Trigonal LaAl2TiO6 from first principles

LaAl2TiO6 was modelled from LaY2ScO6 (P3m1; itself made from La2O3 by substitution) by replacing Y by Lu, then replacing Sc by Ti, then replacing Lu by Al.

PBE: plane-wave DFT (VASP), gave the structure

Computing times, on virtual CPUs of a shared server
Method | k-points | One run
PBE (VASP) | 11×11×3 | 1.8 min on 2 CPUs
r2SCAN+rVV10 (VASP) | 11×11×3 | 6.6 min on 2 CPUs
One run is the wall time to compute the 10-atom cell from scratch, at fixed geometry with those k-points, plus any analysis of its bands, orbitals and charges, which differs between methods.

The cell's proportions changed by 22% as it relaxed. A machine-learned potential finds that this structure, once disturbed, distorts and gains at least 243 meV per atom. The density of states is a broadened average over interpolated bands, and can be 20% or more from the value at the Fermi level itself.

data_LaAl2TiO6
_symmetry_space_group_name_H-M 'P3m1'
_symmetry_Int_Tables_number 156
_cell_length_a 3.197
_cell_length_b 3.197
_cell_length_c 12.272
_cell_angle_alpha 90
_cell_angle_beta 90
_cell_angle_gamma 120
loop_
_atom_site_label
_atom_site_fract_x
_atom_site_fract_y
_atom_site_fract_z
O1 0.3333 0.6667 0.1974
O2 0 0 0.3442
O3 0.6667 0.3333 0.048
O4 0.3333 0.6667 0.6356
O5 0 0 0.7733
O6 0.6667 0.3333 0.4954
Ti1 0 0 0.6049
Al1 0.3333 0.6667 0.3678
Al2 0 0 0.1417
La1 0.3333 0.6667 0.8917

Method | Formation energy (eV/atom) | Volume per atom (Å³) | Density of states at E_F (states/eV per atom)
PBE | −2.590 | 10.86 | 0.23

It has no band gap in PBE, and the states at the Fermi level are mainly Ti d and La d. The machine-learned potential MACE-MPA-0 has no result, as it relaxes the crystal to another structure.